TiTa3V2N6 (R32)

This crystal was built from TiTa3Nb2N6 (R32; itself made from NbN by substitution) by replacing Nb by V.

Structure relaxed by r2SCAN in a DFT program. Relaxed separately: the hybrid HSE06 and PBEsol.

Computing times, on virtual CPUs of a shared AMD EPYC server
Method | k-points | One run
r2SCAN | 8×8×8 | 73 s on 1 CPU
PBEsol | 8×8×8 | 57 s on 1 CPU
r2SCAN+SOC | 8×8×8 | 99 s on 2 CPUs
HSE03 | 8×8×8 | 79 s on 8 CPUs
HSE06 | 8×8×8 | 89 s on 8 CPUs
PBEsol+DMFT (w2dynamics) | 8×8×8 | not given
One run is the wall time to compute the 12-atom cell from scratch, at fixed geometry with those k-points, plus any analysis of its bands, orbitals and charges, which differs between methods. DMFT's k-points and times are for primitive cells, which can have fewer atoms, and one run covers its bands and all the iterations of its loop.

The resistivity is only the part that phonons cause in a perfect, ordered crystal, by the Boltzmann equation with harmonic phonons and no thermal expansion. In tests, half of 74 compounds measured 1.1 to 2 times r2SCAN's value, or 1.2 to 2.1 times PBEsol's, in part from their defects. A quarter measured more, carbides often several times as much, and a few about a third less than was computed. Spin-orbit coupling is left out, and can matter with Ta: in tests with Ta, W, Re, Ir and Pt, leaving it out put the resistivity 4 to 36% low. The mean over directions is the inverse of the mean conductivity, and is near a polycrystal's value. HSE06 tends to make a metal's bands too wide and its moments too large, so a GGA is often nearer to measurement.

data_TiTa3V2N6
_symmetry_space_group_name_H-M 'R32'
_symmetry_Int_Tables_number 155
_cell_length_a 5.025
_cell_length_b 5.025
_cell_length_c 16.079
_cell_angle_alpha 90
_cell_angle_beta 90
_cell_angle_gamma 120
loop_
_atom_site_label
_atom_site_fract_x
_atom_site_fract_y
_atom_site_fract_z
N1 0.0001 0.3364 0.0805
Ti1 0 0 0
V1 0 0 0.3333
Ta1 0 0.6669 0.5

Method | Formation energy (eV/atom) | Volume per atom (Å³) | Resistivity from phonons at 300 K (mean over directions), in μΩ cm | Bulk modulus (GPa)
r2SCAN | −1.328 | 9.77 | 45.6 | n/a
HSE06 | −1.261 | 9.63 | n/a | n/a
PBEsol | −1.334 | 9.60 | 32.1 | 339

It has no band gap in r2SCAN, and the states at the Fermi level are mainly V d and Ta d. It has none in HSE03 or HSE06 either. Dynamical mean-field theory (PBEsol+DMFT in w2dynamics; U = 4.6 eV and J = 0.57 eV on Ti d; U = 5.8 eV and J = 0.64 eV on V d; a static U of 6 eV on N p) describes the paramagnet at 600 K. Such results depend on U and J, and some true Mott insulators stay metals. The paramagnet is a Fermi liquid. It has a mass enhancement of 1.2 and no large unscreened d moment.

At 0 K, r2SCAN finds no imaginary vibration in a supercell of 96 atoms.